Relaxed structures: Fe2Ni3

Films of Fe2Ni3 with (001) faces were cut to different thicknesses. Each has the bulk's composition, and bare surfaces. Indices refer to the conventional cell of the ordered crystal (Immm). On the cubic axes of the simpler crystal in which Fe and Ni aren't told apart, (001) is of the type {110}. The in-plane lattice was held at the bulk's, and all atoms relaxed.

The (001) surface of Fe2Ni3 (Immm), 6.3 Å film, spin-polarized, relaxed in PBE (Quantum ESPRESSO):
5
Lattice="3.5309 0 0 0 2.5187 0 0 0 18.048" pbc="T T F"
Ni 0 0 6.573
Fe 1.765 1.259 7.7
Ni 0 0 9.024
Fe 1.765 1.259 10.348
Ni 0 0 11.475

The (001) surface of Fe2Ni3 (Immm), 12.7 Å film, spin-polarized, relaxed in PBE (Quantum ESPRESSO):
10
Lattice="3.5309 0 0 0 2.5187 0 0 0 24.3749" pbc="T T F"
Ni 0 0 6.553
Fe 1.765 1.259 7.702
Ni 0 0 9.01
Fe 1.765 1.259 10.324
Ni 0 0 11.545
Ni 1.765 1.259 12.83
Fe 0 0 14.051
Ni 1.765 1.259 15.365
Fe 0 0 16.672
Ni 1.765 1.259 17.821

The (001) surface of Fe2Ni3 (Immm), 19.0 Å film, spin-polarized, relaxed in PBE (Quantum ESPRESSO):
15
Lattice="3.5309 0 0 0 2.5187 0 0 0 30.7018" pbc="T T F"
Ni 0 0 6.545
Fe 1.765 1.259 7.693
Ni 0 0 9.001
Fe 1.765 1.259 10.315
Ni 0 0 11.537
Ni 1.765 1.259 12.817
Fe 0 0 14.048
Ni 1.765 1.259 15.351
Fe 0 0 16.654
Ni 1.765 1.259 17.884
Ni 0 0 19.165
Fe 1.765 1.259 20.387
Ni 0 0 21.701
Fe 1.765 1.259 23.009
Ni 0 0 24.157
